Relaxed structures: Hg3ZrS2Cl6

In Hg3ZrS2Cl6, one Hg atom in 6 (site 1 of 2) was replaced by Ga, Cd or Au. All runs used one cell of 24 atoms, in which the atoms and the lattice relaxed.

Hg3ZrS2Cl6 (P21/c), relaxed in PBEsol:
{"group": "P2_1/c", "cell": {"a": 6.736, "b": 7.481, "c": 12.921, "beta": 90.31}, "sites": [["Cl", "4e", 0.229, 0.6864, 0.9317], ["Cl", "4e", 0.3194, 0.0327, 0.6638], ["Cl", "4e", 0.3352, 0.2346, 0.9269], ["Hg", "2a", 0, 0, 0], ["Hg", "4e", 0.0104, 0.2188, 0.2582], ["S", "4e", 0.155, 0.5282, 0.6676], ["Zr", "2d", 0.5, 0, 0.5]]}

Hg3ZrS2Cl6 (P21/c), relaxed in r2SCAN:
{"group": "P2_1/c", "cell": {"a": 6.675, "b": 7.473, "c": 13.048, "beta": 91.23}, "sites": [["Cl", "4e", 0.1879, 0.6522, 0.9398], ["Cl", "4e", 0.3465, 0.0473, 0.6687], ["Cl", "4e", 0.3611, 0.2149, 0.9342], ["Hg", "2a", 0, 0, 0], ["Hg", "4e", 0.0091, 0.2082, 0.2599], ["S", "4e", 0.1549, 0.5363, 0.6682], ["Zr", "2d", 0.5, 0, 0.5]]}

Ga substituting for Hg (site 1 of 2) in Hg3ZrS2Cl6 (P21/c), 1 in 6, relaxed in PBEsol:
24
Lattice="6.4749 0.0006 0.0578 -0.0001 7.2093 0.0325 -0.2922 0.0515 13.3054" pbc="T T T"
Zr 3.24 3.606 0.045
Cl 5.226 2.253 0.717
Cl 4.384 5.691 0.761
Cl 2.341 3.381 2.301
S 1.079 7.007 2.295
Hg -0.007 5.18 3.32
Hg 0.079 1.549 3.487
S 5.379 3.382 4.495
Cl 4.123 6.855 4.52
Cl 2.265 2.172 5.812
Cl 1.006 6.184 5.925
Hg 6.321 3.631 6.722
Zr 3.087 7.234 6.712
Cl 5.171 1.073 7.464
Cl 3.907 5.086 7.579
Cl 2.053 0.404 8.871
S 0.79 3.876 8.89
Hg 6.094 5.709 9.904
Hg 6.179 2.079 10.067
S 5.104 0.251 11.103
Cl 3.83 3.872 11.086
Cl 1.799 1.563 12.629
Cl 0.956 5.01 12.674
Ga -0.277 0.054 13.3

Ga substituting for Hg (site 1 of 2) in Hg3ZrS2Cl6 (P21/c), 1 in 6, relaxed in r2SCAN:
24
Lattice="6.5701 0.003 0.0485 0.0024 7.2675 0.0372 -0.3164 0.06 13.411" pbc="T T T"
Cl 5.303 2.276 0.708
Cl 4.438 5.729 0.76
Cl 2.394 3.388 2.312
S 1.056 7.056 2.315
Hg -0.016 5.202 3.331
Hg 0.067 1.541 3.533
S 5.481 3.404 4.529
Cl 4.16 6.908 4.554
Cl 2.307 2.201 5.87
Cl 1.024 6.255 5.975
Zr 3.125 0.032 6.726
Hg 6.411 3.671 6.77
Cl 5.229 1.078 7.511
Cl 3.945 5.132 7.623
Cl 2.091 0.422 8.935
S 0.771 3.927 8.963
Hg 6.186 5.786 9.968
Hg 6.265 2.125 10.152
S 5.193 0.275 11.175
Cl 3.857 3.919 11.177
Cl 1.81 1.579 12.729
Cl 0.949 5.036 12.786
Ga -0.317 0.087 13.409
Zr 2.961 3.695 13.45

Ga substituting for Hg (site 1 of 2) in Hg3ZrS2Cl6 (P21/c), 1 in 6, relaxed in HSE06 (doubtful):
24
Lattice="6.7178 0.0156 0.1125 0.0167 7.3952 0.0324 -0.193 0.0508 13.5773" pbc="T T T"
Zr 3.362 3.724 0.079
Cl 5.275 2.201 0.791
Cl 4.644 5.661 0.806
Cl 2.408 3.473 2.313
S 1.035 7.264 2.378
Hg 0.016 5.403 3.426
Hg 0.089 1.668 3.568
S 5.719 3.566 4.655
Cl 4.326 7.083 4.677
Cl 2.359 2.166 5.984
Cl 1.208 6.311 6.086
Zr 3.253 0.039 6.838
Hg 6.607 3.766 6.908
Cl 5.32 1.166 7.61
Cl 4.158 5.308 7.737
Cl 2.204 0.384 9.037
S 0.793 3.908 9.046
Hg 6.49 2.054 10.242
Hg 6.453 5.791 10.19
S 5.529 0.208 11.37
Cl 4.101 3.859 11.401
Cl 1.891 1.69 12.896
Cl 1.273 5.192 12.956
Ga -0.098 0.224 13.566

Cd substituting for Hg (site 1 of 2) in Hg3ZrS2Cl6 (P21/c), 1 in 6, relaxed in PBEsol:
24
Lattice="6.5905 0.0016 0.0835 0.0012 7.3566 0.0338 -0.2404 0.0599 13.1557" pbc="T T T"
Cd 0 0 0
Zr 3.296 3.679 0.059
Cl 5.139 2.227 0.862
Cl 4.513 5.657 0.912
Cl 2.223 3.484 2.235
S 1.057 7.189 2.305
Hg -0.05 5.337 3.292
Hg 0.039 1.623 3.445
S 5.496 3.494 4.477
Cl 4.238 7.039 4.464
Cl 2.267 2.14 5.739
Cl 1.128 6.254 5.889
Zr 3.175 0.031 6.62
Hg -0.12 3.708 6.595
Cl 5.224 1.164 7.384
Cl 4.084 5.278 7.534
Cl 2.113 0.379 8.809
S 0.855 3.924 8.796
Hg 6.312 5.795 9.828
Hg 6.402 2.081 9.981
S 5.294 0.229 10.968
Cl 4.129 3.934 11.038
Cl 1.839 1.761 12.361
Cl 1.213 5.191 12.411

Cd substituting for Hg (site 1 of 2) in Hg3ZrS2Cl6 (P21/c), 1 in 6, relaxed in r2SCAN:
24
Lattice="6.6268 0.0012 0.0468 0.0008 7.3536 0.0188 -0.3172 0.0324 13.3249" pbc="T T T"
Cd 0 0 0
Zr 3.314 3.677 0.033
Cl 5.33 2.383 0.765
Cl 4.409 5.768 0.832
Cl 2.336 3.402 2.26
S 1.038 7.128 2.316
Hg -0.057 5.261 3.3
Hg 0.026 1.552 3.507
S 5.521 3.439 4.492
Cl 4.199 6.981 4.498
Cl 2.3 2.169 5.818
Cl 1.06 6.288 5.94
Zr 3.155 0.017 6.686
Hg -0.158 3.693 6.672
Cl 5.25 1.1 7.45
Cl 4.01 5.219 7.572
Cl 2.112 0.406 8.893
S 0.789 3.948 8.899
Hg 6.285 5.835 9.884
Hg 6.367 2.126 10.09
S 5.273 0.259 11.074
Cl 3.975 3.985 11.13
Cl 1.901 1.619 12.559
Cl 0.98 5.004 12.625

Cd substituting for Hg (site 1 of 2) in Hg3ZrS2Cl6 (P21/c), 1 in 6, relaxed in HSE06 (doubtful):
24
Lattice="6.7846 0.0029 0.1051 0.0029 7.4537 0.0219 -0.208 0.0381 13.4501" pbc="T T T"
Cd 0 0 0
Zr 3.394 3.728 0.064
Cl 5.251 2.255 0.847
Cl 4.661 5.705 0.873
Cl 2.35 3.56 2.261
S 0.999 7.317 2.347
Hg -0.031 5.455 3.397
Hg 0.043 1.689 3.497
S 5.765 3.578 4.604
Cl 4.355 7.139 4.605
Cl 2.355 2.131 5.915
Cl 1.244 6.312 6.028
Hg -0.103 3.746 6.736
Zr 3.288 0.021 6.778
Cl 5.336 1.183 7.549
Cl 4.224 5.364 7.662
Cl 2.224 0.356 8.972
S 0.815 3.917 8.973
Hg 6.536 5.805 10.08
Hg 6.61 2.04 10.18
S 5.58 0.177 11.231
Cl 4.23 3.935 11.316
Cl 1.919 1.789 12.704
Cl 1.328 5.239 12.73

Au substituting for Hg (site 1 of 2) in Hg3ZrS2Cl6 (P21/c), 1 in 6, spin-polarized, relaxed in PBEsol:
24
Lattice="6.5901 0.1386 0.0179 0.1478 7.2711 0.0764 -0.362 0.1296 13.021" pbc="T T T"
Au 0 0 0
Zr 3.369 3.705 0.047
Cl 5.387 2.368 0.713
Cl 4.422 5.694 0.993
Cl 2.337 3.281 2.219
S 1.137 7.034 2.205
Hg 6.588 5.334 3.214
Hg 0.04 1.526 3.42
S 5.511 3.549 4.379
Cl 4.35 7.064 4.421
Cl 2.294 2.276 5.653
Cl 1.208 6.308 5.77
Zr 3.114 0.134 6.519
Hg -0.107 3.7 6.549
Cl 5.168 1.231 7.346
Cl 4.081 5.264 7.463
Cl 2.026 0.476 8.694
S 0.864 3.99 8.737
Hg 6.336 6.013 9.695
Hg -0.212 2.205 9.901
S 5.239 0.505 10.91
Cl 4.039 4.258 10.896
Cl 1.953 1.845 12.122
Cl 0.989 5.171 12.402

Au substituting for Hg (site 1 of 2) in Hg3ZrS2Cl6 (P21/c), 1 in 6, spin-polarized, relaxed in r2SCAN (doubtful):
24
Lattice="6.6901 0.1626 0.0072 0.1757 7.3054 0.0803 -0.3886 0.135 13.1452" pbc="T T T"
Au 0 0 0
Zr 3.433 3.734 0.044
Cl 5.551 2.478 0.695
Cl 4.422 5.76 0.993
Cl 2.432 3.252 2.232
S 1.152 7.047 2.232
Hg 6.71 5.356 3.227
Hg 0.035 1.507 3.461
S 5.626 3.577 4.412
Cl 4.413 7.108 4.466
Cl 2.346 2.318 5.725
Cl 1.245 6.367 5.825
Zr 3.151 0.149 6.576
Hg -0.106 3.72 6.613
Cl 5.232 1.236 7.408
Cl 4.131 5.285 7.507
Cl 2.064 0.495 8.767
S 0.851 4.026 8.82
Hg 6.442 6.096 9.772
Hg -0.233 2.247 10.006
S 5.325 0.556 11.001
Cl 4.045 4.351 11
Cl 2.055 1.843 12.24
Cl 0.926 5.125 12.538
